Relaxed structures: CuAs3O8

In CuAs3O8, one Cu atom in 4 was replaced by Ni or Hg. All runs used one cell of 48 atoms, in which the atoms and the lattice relaxed.

CuAs3O8 (C2/m), relaxed in HSE03 (doubtful: it relaxed to a cell whose proportions differ from the given one's by over 8%):
{"group": "C2/m", "cell": {"a": 8.128, "b": 5.209, "c": 8.246, "beta": 101.05}, "sites": [["As", "2c", 0, 0, 0.5], ["As", "4i", 0.1835, 0.5, 0.6896], ["Cu", "2a", 0, 0, 0], ["O", "4i", 0.2149, 0, 0.4728], ["O", "4i", 0.2168, 0, 0.1198], ["O", "8j", 0.0503, 0.242, 0.6617]]}

CuAs3O8 (C2/m), relaxed in HSE06 (doubtful: it relaxed to a cell whose proportions differ from the given one's by over 8%):
{"group": "C2/m", "cell": {"a": 8.122, "b": 5.205, "c": 8.255, "beta": 101.06}, "sites": [["As", "2c", 0, 0, 0.5], ["As", "4i", 0.1835, 0.5, 0.6892], ["Cu", "2a", 0, 0, 0], ["O", "4i", 0.2149, 0, 0.4728], ["O", "4i", 0.2167, 0, 0.1205], ["O", "8j", 0.0503, 0.2421, 0.6614]]}

Ni substituting for Cu in CuAs3O8 (C2/m), 1 in 4, spin-polarized, relaxed in PBEsol:
{"group": "C2/m", "cell": {"a": 13.061, "b": 10.853, "c": 10.079, "beta": 126.83}, "sites": [["As", "4h", 0, 0.2514, 0.5], ["As", "4i", 0.034, 0.5, 0.3409], ["As", "4i", 0.037, 0, 0.3453], ["As", "4i", 0.247, 0, 0.9984], ["As", "8j", 0.2088, 0.2494, 0.1596], ["Cu", "2b", 0, 0.5, 0], ["Cu", "4f", 0.25, 0.25, 0.5], ["Ni", "2a", 0, 0, 0], ["O", "4i", 0.0934, 0.5, 0.2354], ["O", "4i", 0.097, 0, 0.2402], ["O", "4i", 0.125, 0, 0.7644], ["O", "4i", 0.1281, 0.5, 0.7666], ["O", "8j", 0.093, 0.3703, 0.4743], ["O", "8j", 0.0939, 0.1309, 0.476], ["O", "8j", 0.126, 0.2515, 0.7281], ["O", "8j", 0.1458, 0.12, 0.0272], ["O", "8j", 0.1512, 0.2523, 0.2673], ["O", "8j", 0.1568, 0.3747, 0.0247]]}

Ni substituting for Cu in CuAs3O8 (C2/m), 1 in 4, spin-polarized, relaxed in r2SCAN:
{"group": "C2/m", "cell": {"a": 13.043, "b": 10.831, "c": 10.319, "beta": 127.98}, "sites": [["As", "4h", 0, 0.2544, 0.5], ["As", "4i", 0.0285, 0.5, 0.3365], ["As", "4i", 0.0371, 0, 0.3576], ["As", "4i", 0.2443, 0, 0.9676], ["As", "8j", 0.2003, 0.2476, 0.1645], ["Cu", "2b", 0, 0.5, 0], ["Cu", "4f", 0.25, 0.25, 0.5], ["Ni", "2a", 0, 0, 0], ["O", "4i", 0.0908, 0, 0.2503], ["O", "4i", 0.0929, 0.5, 0.2399], ["O", "4i", 0.1187, 0, 0.7203], ["O", "4i", 0.1317, 0.5, 0.7813], ["O", "8j", 0.0905, 0.3735, 0.4738], ["O", "8j", 0.0957, 0.1375, 0.4764], ["O", "8j", 0.1279, 0.1338, 0.0282], ["O", "8j", 0.1304, 0.2546, 0.7208], ["O", "8j", 0.1488, 0.2559, 0.2756], ["O", "8j", 0.1533, 0.381, 0.0449]]}

Hg substituting for Cu in CuAs3O8 (C2/m), 1 in 4, relaxed in PBEsol (doubtful):
{"group": "C2/m", "cell": {"a": 14.762, "b": 10.716, "c": 10.222, "beta": 127.79}, "sites": [["As", "4h", 0, 0.2533, 0.5], ["As", "4i", 0.0195, 0.5, 0.3281], ["As", "4i", 0.0205, 0, 0.3397], ["As", "4i", 0.2483, 0.5, 0.0003], ["As", "8j", 0.2329, 0.25, 0.1738], ["Cu", "2b", 0, 0.5, 0], ["Cu", "4f", 0.25, 0.25, 0.5], ["Hg", "2a", 0, 0, 0], ["O", "4i", 0.0716, 0.5, 0.2238], ["O", "4i", 0.0833, 0, 0.2476], ["O", "4i", 0.125, 0, 0.7739], ["O", "4i", 0.1266, 0.5, 0.7767], ["O", "8j", 0.0749, 0.3713, 0.462], ["O", "8j", 0.0761, 0.1307, 0.4672], ["O", "8j", 0.1209, 0.2509, 0.7235], ["O", "8j", 0.1764, 0.3794, 0.0426], ["O", "8j", 0.1771, 0.1226, 0.0378], ["O", "8j", 0.1801, 0.2455, 0.2772]]}

Hg substituting for Cu in CuAs3O8 (C2/m), 1 in 4, relaxed in r2SCAN:
{"group": "C2/m", "cell": {"a": 14.965, "b": 10.644, "c": 10.273, "beta": 128.57}, "sites": [["As", "4h", 0, 0.2535, 0.5], ["As", "4i", 0.0181, 0.5, 0.3281], ["As", "4i", 0.02, 0, 0.3401], ["As", "4i", 0.2492, 0.5, 0.0003], ["As", "8j", 0.2337, 0.25, 0.1731], ["Cu", "2b", 0, 0.5, 0], ["Cu", "4f", 0.25, 0.25, 0.5], ["Hg", "2a", 0, 0, 0], ["O", "4i", 0.0689, 0.5, 0.2254], ["O", "4i", 0.0811, 0, 0.2493], ["O", "4i", 0.1243, 0, 0.776], ["O", "4i", 0.1265, 0.5, 0.7786], ["O", "8j", 0.0718, 0.3718, 0.4614], ["O", "8j", 0.0732, 0.1305, 0.4665], ["O", "8j", 0.1217, 0.2512, 0.7222], ["O", "8j", 0.1789, 0.1219, 0.0389], ["O", "8j", 0.18, 0.3789, 0.0421], ["O", "8j", 0.1823, 0.2463, 0.2751]]}

Hg substituting for Cu in CuAs3O8 (C2/m), 1 in 4, relaxed in HSE06 (doubtful: it relaxed to a cell whose proportions differ from the given one's by over 8%):
{"group": "C2/m", "cell": {"a": 16.04, "b": 10.546, "c": 10.435, "beta": 129.29}, "sites": [["As", "4h", 0, 0.2535, 0.5], ["As", "4i", 0.0073, 0.5, 0.3201], ["As", "4i", 0.0086, 0, 0.3301], ["As", "4i", 0.2495, 0.5, 0.998], ["As", "8j", 0.243, 0.2505, 0.1815], ["Cu", "2b", 0, 0.5, 0], ["Cu", "4f", 0.25, 0.25, 0.5], ["Hg", "2a", 0, 0, 0], ["O", "4i", 0.0534, 0.5, 0.219], ["O", "4i", 0.0634, 0, 0.2379], ["O", "4i", 0.1255, 0, 0.7834], ["O", "4i", 0.1272, 0.5, 0.7823], ["O", "8j", 0.0594, 0.3714, 0.4518], ["O", "8j", 0.0606, 0.1301, 0.4554], ["O", "8j", 0.1213, 0.2505, 0.7141], ["O", "8j", 0.1897, 0.121, 0.051], ["O", "8j", 0.1925, 0.3774, 0.0491], ["O", "8j", 0.1959, 0.249, 0.2815]]}
